Relaxed structures: Gd3InO6

One point defect at a time was put into Gd3InO6: Gd vacancy (site 1 of 2); In-on-Gd antisite (site 1 of 2); Gd interstitial. The perfect cell has 40 atoms. Its lattice was held, and the atoms relaxed.

Gd3InO6 (Cmc21), spin-polarized, relaxed in PBEsol:
{"group": "Cmc2_1", "cell": {"a": 8.971, "b": 11.242, "c": 5.597}, "sites": [["Gd", "4a", 0, 0.1013, 0.5017], ["Gd", "8b", 0.1956, 0.3941, 0.4482], ["In", "4a", 0, 0.3173, 0.932], ["O", "4a", 0, 0.2804, 0.2857], ["O", "4a", 0, 0.4752, 0.7339], ["O", "8b", 0.1602, 0.0175, 0.2253], ["O", "8b", 0.1643, 0.2346, 0.7283]]}

A neutral Gd vacancy (site 1 of 2) in Gd3InO6 (Cmc21), 40-atom cell, spin-polarized, relaxed in PBEsol:
39
Lattice="-8.9707 0 0 4.4854 -5.6208 5.5973 4.4854 5.6208 5.5973" pbc="T T T"
O -7.565 -0.111 1.576
O -1.406 -0.111 1.576
O -4.485 -0.124 1.917
Gd 0 1.211 2.784
Gd -6.281 -1.357 3.039
Gd -2.69 -1.357 3.039
In -4.485 1.72 3.118
O 0 3.171 3.929
O -4.485 -2.307 4.037
O -1.424 -2.778 4.231
O 1.424 -2.778 4.231
O -3.069 2.81 4.166
O 3.069 2.81 4.166
O -1.431 0.164 4.266
O 1.431 0.164 4.266
O -4.485 0.243 4.77
Gd 0 -1.161 5.576
Gd 4.485 4.414 5.596
Gd -1.808 -4.339 5.886
Gd 1.808 -4.339 5.886
Gd -2.641 1.299 5.864
Gd 2.641 1.299 5.864
In 0 3.914 5.87
In 4.485 -1.698 5.989
O 0 -3.122 6.773
O 4.485 2.467 6.813
O -1.616 3.036 6.776
O 1.616 3.036 6.776
O -1.6 -0.358 6.935
O 1.6 -0.358 6.935
O -3.093 -2.893 7.042
O 3.093 -2.893 7.042
O 4.485 -0.16 7.561
Gd 2.626 -1.271 8.655
Gd 6.344 -1.271 8.655
In 4.485 1.743 8.75
O 1.571 -0.032 10.134
O 7.4 -0.032 10.134
O 4.485 0.212 10.324

A neutral In-on-Gd antisite (site 1 of 2) in Gd3InO6 (Cmc21), 40-atom cell, spin-polarized, relaxed in PBEsol:
40
Lattice="-8.9707 0 0 4.4854 -5.6208 5.5973 4.4854 5.6208 5.5973" pbc="T T T"
O -4.485 -0.313 1.454
O -7.526 -0.21 1.522
O -1.444 -0.21 1.522
Gd 0 1.137 2.791
Gd -6.235 -1.197 3.087
Gd -2.736 -1.197 3.087
In -4.485 2.074 3.194
O -4.485 -2.512 3.967
O 0 3.157 4.005
O -1.47 -2.612 4.338
O 1.47 -2.612 4.338
O -1.443 0.207 4.335
O 1.443 0.207 4.335
O -4.485 0.27 4.26
O -3.007 3.007 4.338
O 3.007 3.007 4.338
Gd 0 -1.12 5.606
Gd -4.485 4.507 5.564
Gd -1.752 -4.426 5.875
Gd 1.752 -4.426 5.875
Gd -2.733 1.176 5.899
Gd 2.733 1.176 5.899
In 4.485 -2.102 5.957
In 0 3.497 6.002
O 0 -3.162 6.807
O 4.485 2.471 6.791
O 4.485 -0.309 7.045
O -3.007 -2.989 7.127
O 3.007 -2.989 7.127
O -1.424 -0.188 7.147
O 1.424 -0.188 7.147
O -1.445 2.572 7.18
O 1.445 2.572 7.18
In 0 1.148 8.406
Gd 2.73 -1.173 8.683
Gd 6.241 -1.173 8.683
In 4.485 2.095 8.779
O 4.485 0.299 9.849
O 1.409 0.263 9.898
O 7.561 0.263 9.898

A neutral Gd interstitial in Gd3InO6 (Cmc21), 40-atom cell, spin-polarized, relaxed in PBEsol:
41
Lattice="-8.9707 0 0 4.4854 -5.6208 5.5973 4.4854 5.6208 5.5973" pbc="T T T"
O -7.526 -0.141 1.527
O -1.445 -0.141 1.527
O -4.485 -0.322 1.665
Gd 0 1.236 2.714
Gd -6.285 -1.259 3.049
Gd -2.685 -1.259 3.049
In -4.485 1.284 3.286
O -4.485 -2.485 3.995
O 0 3.095 3.998
O -1.447 -2.648 4.198
O 1.447 -2.648 4.198
O -1.488 0.272 4.271
O 1.488 0.272 4.271
O -3.028 3.097 4.302
O 3.028 3.097 4.302
O -4.485 -0.059 4.854
Gd 0 -1.074 5.25
Gd 4.485 4.517 5.665
Gd -1.78 -4.325 5.894
Gd 1.78 -4.325 5.894
Gd -2.698 1.256 5.921
Gd 2.698 1.256 5.921
In 4.485 -1.877 6.001
In 0 3.663 5.961
O 0 -2.991 6.473
O 4.485 2.517 6.714
O -3.011 -2.867 7.121
O 3.011 -2.867 7.121
O -1.391 -0.288 7.14
O 1.391 -0.288 7.14
O -1.448 2.647 7.115
O 1.448 2.647 7.115
O 4.485 -0.143 7.418
Gd 0 -1.775 8.202
Gd 0 1.295 8.414
In 4.485 1.886 8.71
Gd 2.881 -1.083 8.828
Gd 6.09 -1.083 8.828
O 1.416 0.26 9.909
O 7.554 0.26 9.909
O 4.485 0.177 10.167
